Monoclinic La2Ni15In11 from first principles

The starting structure is Materials Project mp-1226684.

VASP relaxed the atoms and the lattice in PBE, with PBE PAW potentials (Ni_pv, In_d, La), a 520 eV cutoff, Gaussian smearing of 0.1 eV and 4×4×5 k-points along the computed cell's own vectors. The spins are collinear and spin–orbit coupling is left out, so no moment has an orbital part. An atom's moment is the part within a sphere round it, so the atoms' moments needn't add up to the cell's.

Computing times, on virtual CPUs of a shared Intel Xeon server
Method | k-points | Work | Runs | Total CPU time
PBE (VASP) | 4×4×5 | 1 cell of 28 atoms, relaxed | 2 | 10 h
A total includes any relaxation, mostly from another method's geometry, and further runs for band edges, spin states, other properties or references, whose cells and meshes can differ.

The PBE formation energy is against the pure elements, each relaxed by the same method, and has no fitted corrections. In a test on known compounds, such values lay typically 0.05 eV per atom from measured enthalpies, and over 0.18 in one case of ten. It doesn't show whether the crystal is stable against other compounds.

Net spin moment of the 28-atom cell: PBE gives 0.00 μB
Formation energy: PBE gives −0.219 eV/atom
Volume: PBE gives 16.67 Å³ per atom

In PBE the state given has no atom with a moment of 0.1 μB or more, and no gap or one of under 0.1 eV. Its spins started with sizes of 1.5 μB on Ni. The crystal was relaxed from a start with parallel spins. No antiparallel start was tried, and one might keep its moments. The relaxation kept the symmetry of the atoms and their starting spins. Any distortions of under 0.02 Å were then averaged out.

The crystal is monoclinic (Cm). Its 28-atom cell in fractional coordinates:
a, b, c = 8.754, 8.754, 7.99 Å; α, β, γ = 116.97°, 116.97°, 91.01°
Ni 0.5832 0.2392 0.5367
Ni 0.7559 0.4179 0.4603
Ni 0.7379 0.0861 0.2859
Ni 0.9126 0.2541 0.7131
Ni 0.4179 0.7559 0.4603
Ni 0.2392 0.5832 0.5367
Ni 0.2541 0.9126 0.7131
Ni 0.0861 0.7379 0.2859
Ni 0.2585 0.2585 0.8309
Ni 0.7375 0.7375 0.1599
Ni 0.7538 0.7538 0.675
Ni 0.2406 0.2406 0.3179
Ni 0.9979 0.9979 0.4972
Ni 0.4989 0.4989 0.4972
Ni 0.548 0.548 0.2325
In 0.9327 0.6651 0.4684
In 0.3329 0.0531 0.5223
In 0.1857 0.4488 0.1347
In 0.5529 0.8339 0.864
In 0.0531 0.3329 0.5223
In 0.6651 0.9327 0.4684
In 0.8339 0.5529 0.864
In 0.4488 0.1857 0.1347
In 0.4617 0.4617 0.8048
In 0.0433 0.0433 0.8692
In 0.9542 0.9542 0.1293
La 0.7538 0.2599 0.0075
La 0.2599 0.7538 0.0075

Spin moments in μB, in the same order of atoms:
PBE: 0.00 0.00 0.00 0.00 0.00 0.00 0.00 0.00 0.00 0.00 0.00 0.00 0.00 0.00 0.00 0.00 0.00 0.00 0.00 0.00 0.00 0.00 0.00 0.00 0.00 0.00 0.00 0.00